Relaxed structures: C10H8BCl2N2

Hydrostatic pressure was applied to C10H8BCl2N2. The atoms and the lattice relaxed at each pressure.

C10H8BCl2N2 (P-1), relaxed in HSE06+D3 (VASP):
{"group": "P-1", "cell": {"a": 6.992, "b": 8.684, "c": 9.33, "alpha": 68.56, "beta": 76.98, "gamma": 86.21}, "sites": [["B", "2i", 0.273, 0.3304, 0.3379], ["C", "2i", 0.14, 0.1076, 0.7824], ["C", "2i", 0.157, 0.242, 0.8295], ["C", "2i", 0.1719, 0.1322, 0.6258], ["C", "2i", 0.2045, 0.3973, 0.7166], ["C", "2i", 0.2339, 0.4186, 0.5583], ["C", "2i", 0.2757, 0.562, 0.4197], ["C", "2i", 0.2931, 0.7275, 0.3987], ["C", "2i", 0.3239, 0.631, 0.143], ["C", "2i", 0.3242, 0.8449, 0.2483], ["C", "2i", 0.3417, 0.7947, 0.1184], ["Cl", "2i", 0.0915, 0.2647, 0.2534], ["Cl", "2i", 0.485, 0.7638, 0.7229], ["H", "2i", 0.1026, 0.9844, 0.8677], ["H", "2i", 0.1376, 0.2241, 0.9529], ["H", "2i", 0.1625, 0.0333, 0.5833], ["H", "2i", 0.2189, 0.5028, 0.7489], ["H", "2i", 0.2813, 0.7619, 0.5005], ["H", "2i", 0.3359, 0.5861, 0.0475], ["H", "2i", 0.338, 0.9742, 0.2308], ["H", "2i", 0.3692, 0.8833, 0.9989], ["N", "2i", 0.218, 0.2841, 0.5155], ["N", "2i", 0.2912, 0.5163, 0.2902]]}

C10H8BCl2N2 (P-1), relaxed in r2SCAN+D3(BJ)-ATM (our DFT code):
{"group": "P-1", "cell": {"a": 6.902, "b": 8.655, "c": 9.327, "alpha": 68.54, "beta": 76.99, "gamma": 86.17}, "sites": [["B", "2i", 0.2731, 0.3296, 0.3376], ["C", "2i", 0.1398, 0.1057, 0.7829], ["C", "2i", 0.1573, 0.2407, 0.83], ["C", "2i", 0.1717, 0.1301, 0.626], ["C", "2i", 0.205, 0.3971, 0.7165], ["C", "2i", 0.2341, 0.4185, 0.5583], ["C", "2i", 0.2765, 0.5625, 0.4193], ["C", "2i", 0.2944, 0.7286, 0.3979], ["C", "2i", 0.3264, 0.6312, 0.1415], ["C", "2i", 0.3272, 0.8465, 0.2468], ["C", "2i", 0.3455, 0.7958, 0.1169], ["Cl", "2i", 0.0878, 0.2631, 0.253], ["Cl", "2i", 0.48, 0.7658, 0.7239], ["H", "2i", 0.1021, 0.9821, 0.8684], ["H", "2i", 0.1381, 0.2227, 0.9534], ["H", "2i", 0.1624, 0.031, 0.5832], ["H", "2i", 0.2199, 0.5031, 0.7486], ["H", "2i", 0.2811, 0.763, 0.5], ["H", "2i", 0.3379, 0.5857, 0.0464], ["H", "2i", 0.341, 0.9763, 0.2293], ["H", "2i", 0.3741, 0.8845, 0.9972], ["N", "2i", 0.2179, 0.2829, 0.5152], ["N", "2i", 0.2922, 0.5161, 0.2894]]}

C10H8BCl2N2 (P-1), at 1 GPa, relaxed in HSE06+D3 (VASP):
{"group": "P-1", "cell": {"a": 6.766, "b": 8.519, "c": 9.103, "alpha": 68.72, "beta": 78.21, "gamma": 86.2}, "sites": [["B", "2i", 0.2704, 0.3306, 0.3342], ["C", "2i", 0.1378, 0.103, 0.7852], ["C", "2i", 0.1586, 0.2383, 0.835], ["C", "2i", 0.1675, 0.129, 0.6256], ["C", "2i", 0.2069, 0.3966, 0.7213], ["C", "2i", 0.2335, 0.4196, 0.5599], ["C", "2i", 0.2763, 0.5654, 0.4192], ["C", "2i", 0.2941, 0.7336, 0.3983], ["C", "2i", 0.3247, 0.6351, 0.1368], ["C", "2i", 0.3259, 0.8526, 0.2451], ["C", "2i", 0.3445, 0.8013, 0.1123], ["Cl", "2i", 0.0829, 0.2675, 0.2432], ["Cl", "2i", 0.4828, 0.7694, 0.7233], ["H", "2i", 0.0996, 0.9777, 0.871], ["H", "2i", 0.1426, 0.2192, 0.9609], ["H", "2i", 0.1555, 0.0294, 0.5808], ["H", "2i", 0.2245, 0.5028, 0.7557], ["H", "2i", 0.2817, 0.7688, 0.5024], ["H", "2i", 0.336, 0.5891, 0.0393], ["H", "2i", 0.3399, 0.984, 0.2278], ["H", "2i", 0.3735, 0.891, 0.9908], ["N", "2i", 0.2143, 0.2836, 0.5146], ["N", "2i", 0.2914, 0.519, 0.2867]]}

C10H8BCl2N2 (P-1), at 1 GPa, relaxed in r2SCAN+D3(BJ)-ATM (our DFT code):
{"group": "P-1", "cell": {"a": 6.697, "b": 8.5, "c": 9.129, "alpha": 68.37, "beta": 77.81, "gamma": 85.84}, "sites": [["B", "2i", 0.2715, 0.3302, 0.3343], ["C", "2i", 0.1377, 0.1, 0.7864], ["C", "2i", 0.1587, 0.2358, 0.8356], ["C", "2i", 0.1679, 0.1264, 0.6264], ["C", "2i", 0.2072, 0.3955, 0.7211], ["C", "2i", 0.234, 0.419, 0.5597], ["C", "2i", 0.2773, 0.5659, 0.4184], ["C", "2i", 0.2956, 0.7348, 0.3967], ["C", "2i", 0.3283, 0.6362, 0.1351], ["C", "2i", 0.3294, 0.8547, 0.2426], ["C", "2i", 0.349, 0.8034, 0.1101], ["Cl", "2i", 0.082, 0.2669, 0.2433], ["Cl", "2i", 0.4762, 0.7714, 0.7234], ["H", "2i", 0.0989, 0.9741, 0.8727], ["H", "2i", 0.1424, 0.2161, 0.9614], ["H", "2i", 0.1564, 0.0268, 0.5817], ["H", "2i", 0.2251, 0.502, 0.7548], ["H", "2i", 0.2816, 0.7698, 0.5008], ["H", "2i", 0.3393, 0.5899, 0.0382], ["H", "2i", 0.343, 0.9867, 0.2248], ["H", "2i", 0.3788, 0.8937, 0.9883], ["N", "2i", 0.2147, 0.2823, 0.5148], ["N", "2i", 0.293, 0.5193, 0.2857]]}

C10H8BCl2N2 (P-1), at 2 GPa, relaxed in HSE06+D3 (VASP):
{"group": "P-1", "cell": {"a": 6.613, "b": 8.418, "c": 8.978, "alpha": 68.68, "beta": 78.71, "gamma": 86.0}, "sites": [["B", "2i", 0.2689, 0.3309, 0.3321], ["C", "2i", 0.1362, 0.0995, 0.7873], ["C", "2i", 0.1596, 0.2355, 0.8384], ["C", "2i", 0.1644, 0.1269, 0.6256], ["C", "2i", 0.2085, 0.3957, 0.7242], ["C", "2i", 0.2334, 0.42, 0.5607], ["C", "2i", 0.2772, 0.5676, 0.4186], ["C", "2i", 0.2954, 0.7377, 0.3973], ["C", "2i", 0.3257, 0.6378, 0.1327], ["C", "2i", 0.3277, 0.8576, 0.2422], ["C", "2i", 0.3467, 0.8057, 0.1079], ["Cl", "2i", 0.0784, 0.2705, 0.2366], ["Cl", "2i", 0.48, 0.7727, 0.7231], ["H", "2i", 0.0973, 0.9729, 0.8736], ["H", "2i", 0.1457, 0.2152, 0.9659], ["H", "2i", 0.1508, 0.0268, 0.5797], ["H", "2i", 0.2285, 0.5022, 0.7598], ["H", "2i", 0.2824, 0.7736, 0.5026], ["H", "2i", 0.3364, 0.5912, 0.0341], ["H", "2i", 0.3417, 0.9905, 0.2247], ["H", "2i", 0.3767, 0.8962, 0.985], ["N", "2i", 0.2118, 0.2834, 0.5143], ["N", "2i", 0.2915, 0.5209, 0.2844]]}

C10H8BCl2N2 (P-1), at 2 GPa, relaxed in rVV10 (our DFT code):
{"group": "P-1", "cell": {"a": 6.568, "b": 8.4, "c": 8.991, "alpha": 68.84, "beta": 78.04, "gamma": 85.91}, "sites": [["B", "2i", 0.2715, 0.3296, 0.3333], ["C", "2i", 0.1372, 0.0976, 0.7921], ["C", "2i", 0.1582, 0.2356, 0.8431], ["C", "2i", 0.1668, 0.1236, 0.6293], ["C", "2i", 0.2066, 0.3977, 0.7275], ["C", "2i", 0.2327, 0.4214, 0.5631], ["C", "2i", 0.2772, 0.5697, 0.4195], ["C", "2i", 0.2955, 0.7414, 0.3971], ["C", "2i", 0.3313, 0.8615, 0.2401], ["C", "2i", 0.3314, 0.6381, 0.1305], ["C", "2i", 0.3532, 0.8078, 0.1055], ["Cl", "2i", 0.0781, 0.2656, 0.2384], ["Cl", "2i", 0.4698, 0.7758, 0.7238], ["H", "2i", 0.0984, 0.97, 0.8795], ["H", "2i", 0.143, 0.216, 0.9712], ["H", "2i", 0.1548, 0.0223, 0.5832], ["H", "2i", 0.225, 0.5057, 0.763], ["H", "2i", 0.28, 0.7787, 0.5027], ["H", "2i", 0.3429, 0.5901, 0.0319], ["H", "2i", 0.3447, 0.9957, 0.222], ["H", "2i", 0.3848, 0.8983, 0.9816], ["N", "2i", 0.2134, 0.2819, 0.5164], ["N", "2i", 0.2942, 0.5208, 0.2841]]}

C10H8BCl2N2 (P-1), at 2 GPa, relaxed in r2SCAN+D3(BJ)-ATM (our DFT code):
{"group": "P-1", "cell": {"a": 6.564, "b": 8.398, "c": 9.001, "alpha": 68.33, "beta": 78.33, "gamma": 85.62}, "sites": [["B", "2i", 0.2697, 0.3307, 0.3322], ["C", "2i", 0.1362, 0.0967, 0.7883], ["C", "2i", 0.1598, 0.2328, 0.839], ["C", "2i", 0.1648, 0.1244, 0.6263], ["C", "2i", 0.209, 0.3945, 0.7241], ["C", "2i", 0.2333, 0.4198, 0.5607], ["C", "2i", 0.2774, 0.5683, 0.418], ["C", "2i", 0.2961, 0.739, 0.396], ["C", "2i", 0.329, 0.6391, 0.131], ["C", "2i", 0.3306, 0.8599, 0.2399], ["C", "2i", 0.3512, 0.8079, 0.1058], ["Cl", "2i", 0.0773, 0.2698, 0.2372], ["Cl", "2i", 0.4746, 0.7749, 0.7229], ["H", "2i", 0.0966, 0.9694, 0.875], ["H", "2i", 0.146, 0.2118, 0.9665], ["H", "2i", 0.1516, 0.0247, 0.5801], ["H", "2i", 0.2294, 0.5012, 0.7592], ["H", "2i", 0.2814, 0.7746, 0.5012], ["H", "2i", 0.3395, 0.5919, 0.0332], ["H", "2i", 0.3438, 0.9933, 0.2219], ["H", "2i", 0.382, 0.8991, 0.9827], ["N", "2i", 0.2118, 0.2823, 0.5143], ["N", "2i", 0.293, 0.5213, 0.2835]]}

C10H8BCl2N2 (P-1), at 4 GPa, relaxed in HSE06+D3 (VASP):
{"group": "P-1", "cell": {"a": 6.4, "b": 8.273, "c": 8.792, "alpha": 68.6, "beta": 79.66, "gamma": 85.63}, "sites": [["B", "2i", 0.2654, 0.3315, 0.3288], ["C", "2i", 0.1335, 0.0939, 0.7895], ["C", "2i", 0.1592, 0.1235, 0.6247], ["C", "2i", 0.1621, 0.2298, 0.8433], ["C", "2i", 0.2122, 0.3931, 0.7287], ["C", "2i", 0.2329, 0.4199, 0.5621], ["C", "2i", 0.2777, 0.5702, 0.4181], ["C", "2i", 0.2968, 0.7427, 0.3967], ["C", "2i", 0.3262, 0.6412, 0.1269], ["C", "2i", 0.3299, 0.8642, 0.2387], ["C", "2i", 0.3502, 0.8114, 0.102], ["Cl", "2i", 0.0692, 0.2753, 0.2269], ["Cl", "2i", 0.4779, 0.7776, 0.7229], ["H", "2i", 0.093, 0.9654, 0.8763], ["H", "2i", 0.1427, 0.0235, 0.5763], ["H", "2i", 0.1524, 0.2073, 0.973], ["H", "2i", 0.2367, 0.4993, 0.7666], ["H", "2i", 0.2833, 0.7794, 0.5038], ["H", "2i", 0.3355, 0.5936, 0.0268], ["H", "2i", 0.3436, 0.9991, 0.2212], ["H", "2i", 0.3821, 0.9033, 0.9773], ["N", "2i", 0.207, 0.2827, 0.5133], ["N", "2i", 0.291, 0.5232, 0.2812]]}

C10H8BCl2N2 (P-1), at 4 GPa, relaxed in r2SCAN+D3(BJ) (our DFT code):
{"group": "P-1", "cell": {"a": 6.361, "b": 8.246, "c": 8.808, "alpha": 68.29, "beta": 79.33, "gamma": 85.23}, "sites": [["B", "2i", 0.2663, 0.3314, 0.329], ["C", "2i", 0.134, 0.0913, 0.7907], ["C", "2i", 0.1597, 0.1214, 0.6255], ["C", "2i", 0.1627, 0.2276, 0.8439], ["C", "2i", 0.2126, 0.3925, 0.7288], ["C", "2i", 0.2326, 0.4204, 0.562], ["C", "2i", 0.2779, 0.5715, 0.4173], ["C", "2i", 0.2966, 0.745, 0.3948], ["C", "2i", 0.3296, 0.6426, 0.1251], ["C", "2i", 0.3315, 0.8672, 0.2358], ["C", "2i", 0.3538, 0.8139, 0.0994], ["Cl", "2i", 0.069, 0.275, 0.227], ["Cl", "2i", 0.473, 0.7805, 0.7215], ["H", "2i", 0.0933, 0.962, 0.8778], ["H", "2i", 0.1435, 0.0216, 0.5768], ["H", "2i", 0.154, 0.2041, 0.9737], ["H", "2i", 0.2379, 0.4988, 0.7664], ["H", "2i", 0.2803, 0.7822, 0.5017], ["H", "2i", 0.339, 0.5939, 0.0258], ["H", "2i", 0.3431, 0.0029, 0.2174], ["H", "2i", 0.3863, 0.9062, 0.9744], ["N", "2i", 0.207, 0.2821, 0.5136], ["N", "2i", 0.2926, 0.5239, 0.2802]]}

C10H8BCl2N2 (P-1), at 4 GPa, relaxed in r2SCAN+D3(BJ)-ATM (our DFT code):
{"group": "P-1", "cell": {"a": 6.38, "b": 8.263, "c": 8.814, "alpha": 68.18, "beta": 79.5, "gamma": 85.18}, "sites": [["B", "2i", 0.2649, 0.3317, 0.3287], ["C", "2i", 0.1335, 0.0907, 0.7902], ["C", "2i", 0.1585, 0.1212, 0.6251], ["C", "2i", 0.1628, 0.2263, 0.8436], ["C", "2i", 0.2129, 0.3909, 0.7287], ["C", "2i", 0.2323, 0.4195, 0.5621], ["C", "2i", 0.2772, 0.5707, 0.4177], ["C", "2i", 0.297, 0.7435, 0.3956], ["C", "2i", 0.328, 0.643, 0.1254], ["C", "2i", 0.3319, 0.8661, 0.2369], ["C", "2i", 0.3533, 0.8137, 0.1003], ["Cl", "2i", 0.068, 0.2762, 0.226], ["Cl", "2i", 0.4747, 0.7799, 0.7217], ["H", "2i", 0.0925, 0.9616, 0.8771], ["H", "2i", 0.1417, 0.0219, 0.5763], ["H", "2i", 0.1544, 0.2023, 0.9734], ["H", "2i", 0.2389, 0.4968, 0.7663], ["H", "2i", 0.2819, 0.7798, 0.5028], ["H", "2i", 0.3368, 0.5952, 0.0259], ["H", "2i", 0.3449, 0.0014, 0.219], ["H", "2i", 0.386, 0.9063, 0.9755], ["N", "2i", 0.206, 0.2818, 0.5133], ["N", "2i", 0.2907, 0.524, 0.2804]]}
